Relaxed structures: Ti2Cu

In Ti2Cu, one Ti atom in 18 was replaced by Mo or Hf. All runs used one cell of 27 atoms, in which the atoms and the lattice relaxed.

Mo substituting for Ti in Ti2Cu (I4/mmm), 1 in 18, relaxed in r2SCAN (VASP):
{"group": "I4mm", "cell": {"a": 8.753, "c": 10.704}, "sites": [["Cu", "2a", 0, 0, 0.9934], ["Cu", "8c", 0.1603, 0.1603, 0.5036], ["Cu", "8d", 0, 0.3387, 0.9986], ["Mo", "2a", 0, 0, 0.328], ["Ti", "2a", 0, 0, 0.6684], ["Ti", "8c", 0.1683, 0.1683, 0.1556], ["Ti", "8c", 0.169, 0.169, 0.8416], ["Ti", "8d", 0, 0.3289, 0.3395], ["Ti", "8d", 0, 0.3345, 0.6637]]}

Mo substituting for Ti in Ti2Cu (I4/mmm), 1 in 18, relaxed in PBEsol (VASP):
{"group": "I4mm", "cell": {"a": 8.578, "c": 10.831}, "sites": [["Cu", "2a", 0, 0, 0.9879], ["Cu", "8c", 0.1624, 0.1624, 0.5075], ["Cu", "8d", 0, 0.3391, 0.9954], ["Mo", "2a", 0, 0, 0.337], ["Ti", "2a", 0, 0, 0.6706], ["Ti", "8c", 0.1663, 0.1663, 0.155], ["Ti", "8c", 0.1707, 0.1707, 0.8395], ["Ti", "8d", 0, 0.3235, 0.339], ["Ti", "8d", 0, 0.3368, 0.6647]]}

Hf substituting for Ti in Ti2Cu (I4/mmm), 1 in 18, relaxed in r2SCAN (VASP):
{"group": "I4mm", "cell": {"a": 8.811, "c": 10.734}, "sites": [["Cu", "2a", 0, 0, 0.0002], ["Cu", "8c", 0.1786, 0.1786, 0.5011], ["Cu", "8d", 0, 0.3263, 0.0008], ["Hf", "2a", 0, 0, 0.3527], ["Ti", "2a", 0, 0, 0.6564], ["Ti", "8c", 0.1652, 0.1652, 0.8349], ["Ti", "8c", 0.1657, 0.1657, 0.1641], ["Ti", "8d", 0, 0.3335, 0.6581], ["Ti", "8d", 0, 0.3381, 0.3387]]}

Hf substituting for Ti in Ti2Cu (I4/mmm), 1 in 18, relaxed in PBEsol (VASP):
{"group": "I4mm", "cell": {"a": 8.731, "c": 10.636}, "sites": [["Cu", "2a", 0, 0, 0.0007], ["Cu", "8c", 0.1824, 0.1824, 0.5008], ["Cu", "8d", 0, 0.3224, 0.0008], ["Hf", "2a", 0, 0, 0.3562], ["Ti", "2a", 0, 0, 0.6528], ["Ti", "8c", 0.164, 0.164, 0.8324], ["Ti", "8c", 0.165, 0.165, 0.1668], ["Ti", "8d", 0, 0.3345, 0.6573], ["Ti", "8d", 0, 0.3392, 0.3396]]}
